Relaxed structures: Hg2PoTe

In Hg2PoTe, one Po atom in 8 was replaced by As, Ag or Sn. All runs used one cell of 32 atoms, in which the atoms and the lattice relaxed.

As substituting for Po in Hg2PoTe (P4/mmm), 1 in 8, relaxed in r2SCAN:
{"group": "I4/mmm", "cell": {"a": 12.276, "c": 12.283}, "sites": [["As", "2a", 0, 0, 0], ["Hg", "4d", 0, 0.5, 0.25], ["Hg", "4e", 0, 0, 0.2345], ["Hg", "8f", 0.25, 0.25, 0.25], ["Hg", "8i", 0, 0.2341, 0], ["Hg", "8j", 0, 0.2498, 0.5], ["Po", "2b", 0, 0, 0.5], ["Po", "4c", 0, 0.5, 0], ["Po", "8h", 0.2494, 0.2494, 0.5], ["Te", "16n", 0, 0.2487, 0.247]]}

As substituting for Po in Hg2PoTe (P4/mmm), 1 in 8, relaxed in PBEsol:
{"group": "I4/mmm", "cell": {"a": 12.104, "c": 12.096}, "sites": [["As", "2b", 0, 0, 0.5], ["Hg", "4d", 0, 0.5, 0.25], ["Hg", "4e", 0, 0, 0.2638], ["Hg", "8f", 0.25, 0.25, 0.25], ["Hg", "8i", 0, 0.2499, 0], ["Hg", "8j", 0, 0.2355, 0.5], ["Po", "2a", 0, 0, 0], ["Po", "4c", 0, 0.5, 0], ["Po", "8h", 0.2497, 0.2497, 0.5], ["Te", "16n", 0, 0.2487, 0.252]]}

Ag substituting for Po in Hg2PoTe (P4/mmm), 1 in 8, relaxed in r2SCAN:
{"group": "I4/mmm", "cell": {"a": 12.303, "c": 12.298}, "sites": [["Ag", "2b", 0, 0, 0.5], ["Hg", "4d", 0, 0.5, 0.25], ["Hg", "4e", 0, 0, 0.2573], ["Hg", "8f", 0.25, 0.25, 0.25], ["Hg", "8i", 0, 0.2496, 0], ["Hg", "8j", 0, 0.2414, 0.5], ["Po", "2a", 0, 0, 0], ["Po", "4c", 0, 0.5, 0], ["Po", "8h", 0.2471, 0.2471, 0.5], ["Te", "16n", 0, 0.2445, 0.256]]}

Ag substituting for Po in Hg2PoTe (P4/mmm), 1 in 8, relaxed in PBEsol:
{"group": "I4/mmm", "cell": {"a": 12.118, "c": 12.113}, "sites": [["Ag", "2b", 0, 0, 0.5], ["Hg", "4d", 0, 0.5, 0.25], ["Hg", "4e", 0, 0, 0.2586], ["Hg", "8f", 0.25, 0.25, 0.25], ["Hg", "8i", 0, 0.2498, 0], ["Hg", "8j", 0, 0.2403, 0.5], ["Po", "2a", 0, 0, 0], ["Po", "4c", 0, 0.5, 0], ["Po", "8h", 0.2473, 0.2473, 0.5], ["Te", "16n", 0, 0.2456, 0.2544]]}

Sn substituting for Po in Hg2PoTe (P4/mmm), 1 in 8, relaxed in r2SCAN:
{"group": "I4/mmm", "cell": {"a": 12.328, "c": 12.32}, "sites": [["Hg", "4d", 0, 0.5, 0.25], ["Hg", "4e", 0, 0, 0.2537], ["Hg", "8f", 0.25, 0.25, 0.25], ["Hg", "8i", 0, 0.25, 0], ["Hg", "8j", 0, 0.2466, 0.5], ["Po", "2a", 0, 0, 0], ["Po", "4c", 0, 0.5, 0], ["Po", "8h", 0.2485, 0.2485, 0.5], ["Sn", "2b", 0, 0, 0.5], ["Te", "16n", 0, 0.2495, 0.2496]]}

Sn substituting for Po in Hg2PoTe (P4/mmm), 1 in 8, relaxed in PBEsol:
{"group": "I4/mmm", "cell": {"a": 12.155, "c": 12.137}, "sites": [["Hg", "4d", 0, 0.5, 0.25], ["Hg", "4e", 0, 0, 0.2535], ["Hg", "8f", 0.25, 0.25, 0.25], ["Hg", "8i", 0, 0.25, 0], ["Hg", "8j", 0, 0.2466, 0.5], ["Po", "2a", 0, 0, 0], ["Po", "4c", 0, 0.5, 0], ["Po", "8h", 0.2491, 0.2491, 0.5], ["Sn", "2b", 0, 0, 0.5], ["Te", "16n", 0, 0.2495, 0.25]]}
